Relaxed structures: MgCeSn2

Films of MgCeSn2 were cut with (100) or (101) faces. Each has the bulk's composition, and bare surfaces. The in-plane lattice was held at the bulk's, and all atoms relaxed.

The (100) surface of MgCeSn2 (I-42m), 8.2 Å film, spin-polarized, relaxed in PBEsol:
32
Lattice="12.1484 0 0 0 8.1664 0 0 0 20.2679" pbc="T T F"
Sn 0 0 6.518
Sn 1.92 2.631 6.657
Sn 10.229 5.535 6.657
Mg 11.151 2.813 7.012
Mg 0.997 5.353 7.012
Ce 3.018 0.019 7.966
Sn 6.071 1.473 8.021
Sn 6.077 6.694 8.021
Ce 9.131 8.148 7.966
Ce 4.155 4.089 8.257
Ce 7.993 4.077 8.257
Sn 0 0 9.436
Mg 1.352 2.744 9.562
Mg 10.796 5.422 9.562
Sn 10.16 2.427 9.821
Sn 1.988 5.739 9.821
Sn 4.086 1.656 10.447
Sn 8.063 6.51 10.447
Mg 7.426 1.339 10.705
Mg 4.722 6.828 10.705
Sn 6.074 4.083 10.832
Ce 1.919 0.006 12.011
Ce 10.229 8.16 12.011
Sn 12.145 2.611 12.247
Sn 0.003 5.556 12.247
Ce 3.056 4.102 12.302
Ce 9.092 4.065 12.302
Mg 5.077 1.27 13.256
Mg 7.071 6.896 13.256
Sn 7.994 1.452 13.611
Sn 4.154 6.714 13.611
Sn 6.074 4.083 13.75

The (101) surface of MgCeSn2 (I-42m), 13.5 Å film, spin-polarized, relaxed in PBEsol:
32
Lattice="8.1664 0 0 -4.0832 7.319 0 0 0 26.0619" pbc="T T F"
Sn 2.45 4.637 6.557
Mg 5.288 3.776 6.845
Sn -0.019 2.992 7.394
Ce 4.078 7.009 7.868
Mg 2.715 1.961 8.124
Ce 0.027 6.069 8.492
Sn 5.728 1.433 8.761
Sn 2.641 4.542 9.569
Sn 5.6 4.571 9.692
Sn 1.617 0.282 10.517
Ce 0.007 3.019 10.725
Mg 2.745 7.134 11.137
Ce 4.091 2.061 11.364
Sn -0.014 6.043 11.778
Mg -2.704 5.005 12.666
Sn 2.498 4.382 12.807
Sn 6.581 1.972 13.255
Mg 1.379 1.349 13.396
Sn 4.069 0.311 14.284
Ce 0.008 4.293 14.698
Mg 2.745 6.539 14.925
Ce 4.09 3.336 15.337
Sn -2.466 6.072 15.545
Sn 1.517 1.783 16.37
Sn 6.724 1.812 16.493
Sn 1.645 4.921 17.301
Ce 4.111 0.285 17.57
Mg -1.368 4.393 17.938
Ce 4.078 6.664 18.194
Sn 4.064 3.362 18.668
Mg 1.205 2.578 19.217
Sn 6.533 1.717 19.505
